Crystal record: SrCo2Ga2 (P4/nmm)

The starting structure is a calculated one from the Alexandria database (agm002205426).

How was it computed?
Structure relaxed by PBEsol in our DFT code. Also run on that structure: the hybrid HSE06 (our DFT code) and the hybrid HISS (our DFT code). Relaxed separately: the machine-learned potential MACE-MPA-0.

Computing times, on virtual CPUs of a shared AMD EPYC server
Method | k-points | One run
PBEsol (our DFT code) | 7×7×3 | 23 s on 1 CPU
r2SCAN (VASP) | 7×7×3 | not given
OFR2 (VASP) | 7×7×3 | not given
HSE06 (our DFT code) | 7×7×3 | 60 s on 4 CPUs
HISS (our DFT code) | 7×7×3 | 62 s on 4 CPUs
MACE-MPA-0 | n/a | under 1 s on 1 CPU
PBEsol+DMFT (w2dynamics) | 8×8×4 | not given
One run is the wall time to compute the 10-atom cell from scratch, at fixed geometry with those k-points, plus any analysis of its bands, orbitals and charges, which differs between methods. DMFT's k-points and times are for primitive cells, which can have fewer atoms, and one run covers its bands and all the iterations of its loop.

The properties listed below are for a state with no moment on Co. HSE06 tends to make a metal's bands too wide and its moments too large, so a GGA is often nearer to measurement. HISS tends to make a metal's bands too wide and its moments too large, so a GGA is often nearer to measurement. HISS is a doubly range-separated hybrid on PBE, with exact exchange only at middle range. The density of states is a broadened average over interpolated bands, and can be 20% or more from the value at the Fermi level itself.

Where are the atoms?
The crystal is tetragonal (P4/nmm). Its primitive cell in POSCAR format:
SrCo2Ga2
1.0
4.1642 0 0
0 4.1642 0
0 0 9.7228
Co Ga Sr
4 4 2
Direct
0 0 0
0.5 0.5 0
0.5 0 0.6242
0 0.5 0.3758
0 0 0.5
0.5 0.5 0.5
0.5 0 0.8813
0 0.5 0.1187
0.5 0 0.2407
0 0.5 0.7593

What is known of its stability?
At 0 K, PBEsol finds no imaginary vibration at the zone centre.

What does the calculation predict?
Property | Method and value
Formation energy (eV/atom) | PBEsol gives −0.171, MACE-MPA-0 gives −0.165
Volume per atom (Å³) | PBEsol gives 16.86, MACE-MPA-0 gives 17.80
Bulk modulus (GPa) | PBEsol gives 95, MACE-MPA-0 gives 69
Density of states at E_F (states/eV per atom) | PBEsol gives 0.64, HSE06 gives 0.46, HISS gives 0.46
Shear modulus (GPa) | PBEsol gives 35, MACE-MPA-0 gives 28
Debye temperature from elasticity (K) | PBEsol gives 295, MACE-MPA-0 gives 265
Highest phonon at Γ (cm⁻¹) | PBEsol gives 253, MACE-MPA-0 gives 225

It has no band gap in PBEsol, and the states at the Fermi level are mainly Co d. It has none in HSE06 or HISS either. Dynamical mean-field theory (PBEsol+DMFT in w2dynamics; U = 7.3 eV and J = 0.88 eV on Co d) describes the paramagnet at 600 K. Such results depend on U and J. The paramagnet is a Fermi liquid. It has a mass enhancement of 1.5 and no large unscreened d moment.